Relaxed structures: LuScTa2O8

One point defect at a time was put into LuScTa2O8: O vacancy (site 2 of 4); Ta vacancy (site 1 of 2); Ta vacancy (site 2 of 2). The perfect cell has 24 atoms. Its lattice was held, and the atoms relaxed.

A neutral O vacancy (site 2 of 4) in LuScTa2O8 (C2), 24-atom cell, relaxed in PBE:
23
Lattice="-4.6565 2.7832 3.7768 4.5051 -3.0222 3.7768 3.6786 5.8053 0" pbc="T T T"
O 3.318 5.943 1.846
Ta 1.816 0.834 1.897
O 1.507 3.065 1.926
Lu 3.948 3.545 1.898
O 0.828 7.159 2.244
O 3.567 1.368 2.3
O -0.878 2.677 3.457
O 5.526 2.773 3.471
Ta 0.826 3.361 3.743
O -1.646 6.91 3.663
Ta 3.603 -2.408 3.774
Sc 5.107 0.67 3.758
Sc 2.323 6.44 3.784
O -3.43 4.11 3.859
O 3.001 4.094 3.873
O 3.334 -0.57 4.09
O 0.637 5.215 4.13
O -2.595 1.779 5.349
O 3.861 1.743 5.36
Lu 2.006 0.519 5.631
O 1.354 2.798 5.551
O -0.371 0.097 5.703
Ta 3.587 3.578 5.658

A neutral Ta vacancy (site 1 of 2) in LuScTa2O8 (C2), 24-atom cell, spin-polarized, relaxed in PBE:
23
Lattice="-4.6565 2.7832 3.7768 4.5051 -3.0222 3.7768 3.6786 5.8053 0" pbc="T T T"
O 1.553 2.851 1.628
O 3.272 5.867 1.781
Lu 3.873 3.516 1.882
Ta 1.807 0.835 2.003
O 3.6 1.337 2.287
O 0.834 7.116 2.275
O 5.465 2.805 3.45
O -1.089 2.681 3.456
O 1.03 0.947 3.717
O -1.572 6.975 3.653
Ta 3.539 -2.41 3.777
Sc -1.188 0.586 3.777
Sc 4.997 0.734 3.777
O 3.111 4.23 3.837
O -3.452 4.01 3.901
O 3.324 -0.573 4.104
O 0.637 5.406 4.098
O 3.855 1.74 5.266
O -2.551 1.774 5.278
Ta 3.543 3.575 5.551
Lu 2.002 0.562 5.672
O -0.381 0.103 5.773
O 1.612 2.944 5.926

A neutral Ta vacancy (site 2 of 2) in LuScTa2O8 (C2), 24-atom cell, spin-polarized, relaxed in PBE:
23
Lattice="-4.6565 2.7832 3.7768 4.5051 -3.0222 3.7768 3.6786 5.8053 0" pbc="T T T"
O 3.33 5.877 1.754
Ta 1.847 0.78 1.888
Lu 3.954 3.513 1.888
O 1.55 3.068 2.023
O 3.608 1.317 2.257
O 1.081 7.149 2.337
O -0.92 2.848 3.408
O 5.431 2.817 3.423
O 1.05 1.045 3.631
Sc 5.227 0.667 3.742
Ta 7.217 3.333 3.672
O 2.804 4.159 3.692
Sc 2.414 6.361 3.811
Ta 0.854 3.423 3.881
O -3.389 4.171 3.922
O -1.778 7.06 3.861
O 3.3 -0.623 4.146
O 0.558 5.258 4.131
O 3.944 1.536 5.217
O -2.544 1.742 5.297
O 1.275 2.774 5.613
O -0.352 0.206 5.717
Lu 1.958 0.542 5.665
